Crystal record: K2HfRuO6 (Fm-3m)

This crystal was built from K2NbRuO6 (Fm-3m) by replacing Nb by Hf.

How was it computed?
Our DFT code relaxed the cell in r2SCAN, with our DFT code's soft PAW datasets, plane waves to 500 eV, Gaussian smearing of 0.1 eV. That geometry also served for the hybrid HSE06 (our DFT code) and rev-vdW-DF2+SOC (VASP). A copy was also relaxed with PBEsol (our DFT code).

Computing times, on virtual CPUs of a shared AMD EPYC server
Method | k-points | One run
r2SCAN (our DFT code) | 7×7×7 | 40 s on 1 CPU
PBEsol (our DFT code) | 7×7×7 | 32 s on 1 CPU
rev-vdW-DF2+SOC (VASP) | 7×7×7 | not given
TM (VASP) | 7×7×7 | not given
TPSS (VASP) | 7×7×7 | not given
HSE06 (our DFT code) | 7×7×7 | 33 s on 12 CPUs
PBEsol+DMFT (w2dynamics) | 12×12×12 | not given
One run is the wall time to compute the 10-atom cell from scratch, at fixed geometry with those k-points, plus any analysis of its bands, orbitals and charges, which differs between methods. DMFT's k-points and times are for primitive cells, which can have fewer atoms, and one run covers its bands and all the iterations of its loop.

r2SCAN tends to overstate a metal's moments. HSE06 tends to make a metal's bands too wide and its moments too large, so a GGA is often nearer to measurement. The density of states is a broadened average over interpolated bands, and can be 20% or more from the value at the Fermi level itself. The spins were started parallel, and another order may lie lower.

What does the calculation predict?
Property | r2SCAN | HSE06 | PBEsol | rev-vdW-DF2+SOC
Formation energy (eV/atom) | −2.130 | n/a | n/a | n/a
Spin moment per atom (μB) | 0.20 | 0.20 | 0.02 | 0.00
Volume per atom (Å³) | 12.69 | n/a | n/a | n/a
Density of states at E_F (states/eV per atom) | 0.34 | 0.27 | 0.49 | 0.50

It has no band gap in r2SCAN, and the states at the Fermi level are mainly O p and Ru d. It has none in HSE06 either. Dynamical mean-field theory (PBEsol+DMFT in w2dynamics; U = 4.8 eV and J = 0.62 eV on Ru d; a static U of 8 eV on O p) describes the paramagnet at 600 K. Such results depend on U and J, and some true Mott insulators stay metals. The paramagnet is a metal whose quasiparticles are damped, so its mass enhancement is rough. It has a mass enhancement of 2.0 and unscreened d moments of up to 1.1 μB.

What is known of its stability?
At 0 K, PBEsol finds no imaginary vibration at the zone centre.

Where are the atoms?
data_K2HfRuO6
_symmetry_space_group_name_H-M 'Fm-3m'
_symmetry_Int_Tables_number 225
_cell_length_a 7.976
_cell_length_b 7.976
_cell_length_c 7.976
_cell_angle_alpha 90
_cell_angle_beta 90
_cell_angle_gamma 90
loop_
_atom_site_label
_atom_site_fract_x
_atom_site_fract_y
_atom_site_fract_z
O1 0 0 0.2401
K1 0.25 0.25 0.25
Hf1 0 0 0.5
Ru1 0 0 0